Mg4Ga2BiSbN8 (Pm)

This crystal was built from Mg2GaSbN4 (Pmn21) by rearranging the Ga and Sb atoms into a pattern of space group Pmc21, then replacing 50% of the Sb by Bi in an ordered pattern.

We optimised the atoms and lattice with plane-wave r2SCAN in VASP, keeping the symmetry. We then ran the hybrid HSE06 (VASP) on the result. For comparison we relaxed it with PBEsol (VASP).

Computing times, on virtual CPUs of a shared Intel Xeon server
Method | k-points | One run
r2SCAN (VASP) | 4×4×5 | not given
PBEsol (VASP) | 4×4×5 | not given
GLLB-SC (GPAW) | 4×4×5 | 3.1 min on 6 CPUs
HSE06 (VASP) | 3×3×3 | not given
sX-LDA (VASP) | 3×3×3 | not given
One run is the wall time to compute the 16-atom cell from scratch, at fixed geometry with those k-points, plus any analysis of its bands, orbitals and charges, which differs between methods. Semilocal runs correct the energies, forces and stresses of HSE06 (VASP) and sX-LDA (VASP) for a coarse k-mesh, and a single run's time leaves them out.

Spin-orbit coupling is left out of the properties listed below, though the crystal holds Bi and Sb. The HSE06 k-mesh is coarse, which can put its gap about 0.05 eV off.

The crystal is monoclinic (Pm). Its primitive cell in extended XYZ format, in Å:
16
Lattice="6.6622 0 0 0 5.8855 -0.0024 0 -0.0022 5.4039" pbc="T T T"
N 0 3.844 4.646
N 3.331 2.055 2.135
N 0 2.089 1.941
N 3.331 3.982 4.707
N 1.646 4.89 2.073
N 1.552 1.001 4.764
N 5.016 4.89 2.073
N 5.11 1.001 4.764
Mg 1.548 4.902 5.374
Mg 1.546 1.015 2.664
Mg 5.114 4.902 5.374
Mg 5.116 1.015 2.664
Ga 0 3.827 2.732
Ga 0 2.105 0.03
Bi 3.331 1.923 5.363
Sb 3.331 4.021 2.672

Mg has 4 N at 2.01 to 2.13 Å; Ga has 4 N at 1.91 to 2.07 Å; Bi has 4 N at 2.09 to 2.18 Å.

Property | r2SCAN | HSE06 | PBEsol
Band gap (eV) | 0.62 | 1.41 | 0.26
Formation energy (eV/atom) | −0.430 | n/a | −0.358
Volume per atom (Å³) | 13.24 | n/a | 13.25
Bulk modulus (GPa) | 135 | n/a | 128
Harmonic-mean electron mass (m_e) | 0.146 | 0.195 | n/a
Shear modulus (GPa) | 68 | n/a | 61

In r2SCAN the gap is indirect; the valence edge is mainly N p; the conduction edge is mainly N p and N s.

At 0 K, PBEsol finds no imaginary vibration at the zone centre.